Relaxed structures: Y3InN4

One point defect at a time was put into strained Y3InN4: In vacancy; Y vacancy (site 2 of 2). The perfect cell has 32 atoms. Its lattice was held, and the atoms relaxed.

Y3InN4 (R-3m), under +1.2% of biaxial strain in the (0001) plane ({111} on the underlying cubic axes), relaxed in PBE:
{"group": "R-3m", "cell": {"a": 3.499, "c": 32.94}, "sites": [["In", "3a", 0, 0, 0], ["N", "6c", 0, 0, 0.1239], ["N", "6c", 0, 0, 0.3739], ["Y", "3b", 0, 0, 0.5], ["Y", "6c", 0, 0, 0.2525]]}

A neutral In vacancy in Y3InN4 (R-3m), under +1.2% of biaxial strain in the (0001) plane ({111} on the underlying cubic axes), 32-atom cell, spin-polarized, relaxed in PBE:
{"group": "R-3m", "cell": {"a": 6.998, "c": 32.94}, "sites": [["In", "9e", 0, 0.5, 0], ["N", "6c", 0, 0, 0.1233], ["N", "6c", 0, 0, 0.3735], ["N", "18h", 0.0006, 0.5003, 0.125], ["N", "18h", 0.0162, 0.5081, 0.3765], ["Y", "3b", 0, 0, 0.5], ["Y", "6c", 0, 0, 0.2513], ["Y", "9d", 0, 0.5, 0.5], ["Y", "18h", 0.0076, 0.5038, 0.7446]]}
